Relaxed structures: B2NP

In B2NP, every P atom was replaced by As or Sb. Each began in the structure of B2NP, and the atoms and the lattice relaxed within its symmetry.

B2NP (P-6m2), unstable to distortion according to a learned potential, relaxed in rev-vdW-DF2 (Quantum ESPRESSO):
{"group": "P-6m2", "cell": {"a": 2.922, "c": 6.682}, "sites": [["B", "1e", "2/3", "1/3", 0], ["B", "1f", "2/3", "1/3", 0.5], ["N", "1b", 0, 0, 0.5], ["P", "1c", "1/3", "2/3", 0]]}

B2NP (P-6m2), unstable to distortion according to a learned potential, relaxed in optB88-vdW (VASP):
{"group": "P-6m2", "cell": {"a": 2.921, "c": 6.785}, "sites": [["B", "1e", "2/3", "1/3", 0], ["B", "1f", "2/3", "1/3", 0.5], ["N", "1b", 0, 0, 0.5], ["P", "1c", "1/3", "2/3", 0]]}

B2NP (P-6m2), unstable to distortion according to a learned potential, relaxed in r2SCAN+rVV10 (VASP):
{"group": "P-6m2", "cell": {"a": 2.908, "c": 6.761}, "sites": [["B", "1e", "2/3", "1/3", 0], ["B", "1f", "2/3", "1/3", 0.5], ["N", "1b", 0, 0, 0.5], ["P", "1c", "1/3", "2/3", 0]]}

B2NAs (P-6m2), unstable to distortion according to a learned potential, relaxed in rev-vdW-DF2 (Quantum ESPRESSO) (doubtful):
{"group": "P-6m2", "cell": {"a": 3.059, "c": 6.688}, "sites": [["As", "1c", "1/3", "2/3", 0], ["B", "1e", "2/3", "1/3", 0], ["B", "1f", "2/3", "1/3", 0.5], ["N", "1b", 0, 0, 0.5]]}

B2NAs (P-6m2), unstable to distortion according to a learned potential, relaxed in optB88-vdW (VASP):
{"group": "P-6m2", "cell": {"a": 3.058, "c": 6.77}, "sites": [["As", "1c", "1/3", "2/3", 0], ["B", "1e", "2/3", "1/3", 0], ["B", "1f", "2/3", "1/3", 0.5], ["N", "1b", 0, 0, 0.5]]}

B2NAs (P-6m2), unstable to distortion according to a learned potential, relaxed in r2SCAN+rVV10 (VASP):
{"group": "P-6m2", "cell": {"a": 3.037, "c": 6.763}, "sites": [["As", "1c", "1/3", "2/3", 0], ["B", "1e", "2/3", "1/3", 0], ["B", "1f", "2/3", "1/3", 0.5], ["N", "1b", 0, 0, 0.5]]}

B2NSb (P-6m2), unstable to distortion according to a learned potential, relaxed in optB88-vdW (VASP):
{"group": "P-6m2", "cell": {"a": 3.367, "c": 6.493}, "sites": [["B", "1e", "2/3", "1/3", 0], ["B", "1f", "2/3", "1/3", 0.5], ["N", "1b", 0, 0, 0.5], ["Sb", "1c", "1/3", "2/3", 0]]}

B2NSb (P-6m2), unstable to distortion according to a learned potential, relaxed in r2SCAN+rVV10 (VASP):
{"group": "P-6m2", "cell": {"a": 3.339, "c": 6.463}, "sites": [["B", "1e", "2/3", "1/3", 0], ["B", "1f", "2/3", "1/3", 0.5], ["N", "1b", 0, 0, 0.5], ["Sb", "1c", "1/3", "2/3", 0]]}

B2NAs (P-6m2), held on the lattice of B2NP, relaxed in rev-vdW-DF2 (Quantum ESPRESSO):
{"group": "P-6m2", "cell": {"a": 2.922, "c": 6.683}, "sites": [["As", "1c", "1/3", "2/3", 0], ["B", "1e", "2/3", "1/3", 0], ["B", "1f", "2/3", "1/3", 0.5], ["N", "1b", 0, 0, 0.5]]}

B2NAs (P-6m2), held on the lattice of B2NP, relaxed in optB88-vdW (VASP):
{"group": "P-6m2", "cell": {"a": 2.921, "c": 6.78}, "sites": [["As", "1c", "1/3", "2/3", 0], ["B", "1e", "2/3", "1/3", 0], ["B", "1f", "2/3", "1/3", 0.5], ["N", "1b", 0, 0, 0.5]]}

B2NAs (P-6m2), held on the lattice of B2NP, relaxed in r2SCAN+rVV10 (VASP):
{"group": "P-6m2", "cell": {"a": 2.908, "c": 6.756}, "sites": [["As", "1c", "1/3", "2/3", 0], ["B", "1e", "2/3", "1/3", 0], ["B", "1f", "2/3", "1/3", 0.5], ["N", "1b", 0, 0, 0.5]]}
